Crystal record: AgZnTe2 (I-42d)

The starting structure is a calculated one from the Alexandria database (agm002904556).

Structure relaxed by r2SCAN in the program VASP. Also run on that structure: the hybrid HSE06 (VASP). Relaxed separately: PBEsol (VASP) and the machine-learned potential PET-OMat-S.

Computing times, on virtual CPUs of a shared AMD EPYC server
Method | k-points | One run
r2SCAN (VASP) | 9×9×9 | not given
r2SCAN (GPAW) | 9×9×9 | 8.2 min on 8 CPUs
PBEsol (VASP) | 9×9×9 | not given
HSE06 (VASP) | 8×8×8 | not given
PET-OMat-S | n/a | under 1 s on 1 CPU
One run is the wall time to compute the 8-atom cell from scratch, at fixed geometry with those k-points, plus any analysis of its bands, orbitals and charges, which differs between methods. HSE06 (VASP) takes its exact exchange from every second k-point along each axis.

HSE06 tends to make a metal's bands too wide and its moments too large, so a GGA is often nearer to measurement. The density of states is a broadened average over interpolated bands, and can be 20% or more from the value at the Fermi level itself. The k-mesh alone can make changes of about 3% in the density of states, so its trend here is hardly resolved.

Formation energy (eV/atom): r2SCAN gives −0.230, PBEsol gives −0.121, PET-OMat-S gives −0.199
Volume per atom (Å³): r2SCAN gives 29.69, PBEsol gives 28.81, PET-OMat-S gives 30.60
Bulk modulus (GPa): PET-OMat-S gives 40
Density of states at E_F (states/eV per atom): r2SCAN gives 0.65, HSE06 gives 0.57, PBEsol gives 0.63

It has no band gap in r2SCAN, and the states at the Fermi level are mainly Te p and Ag d. It has none in HSE06 either.

At 0 K, PET-OMat-S finds no imaginary vibration in a supercell of 64 atoms.

data_AgZnTe2
_symmetry_space_group_name_H-M 'I-42d'
_symmetry_Int_Tables_number 122
_cell_length_a 6.279
_cell_length_b 6.279
_cell_length_c 12.05
_cell_angle_alpha 90
_cell_angle_beta 90
_cell_angle_gamma 90
loop_
_atom_site_label
_atom_site_fract_x
_atom_site_fract_y
_atom_site_fract_z
Zn1 0 0 0.5
Ag1 0 0 0
Te1 0.25 0.2355 0.375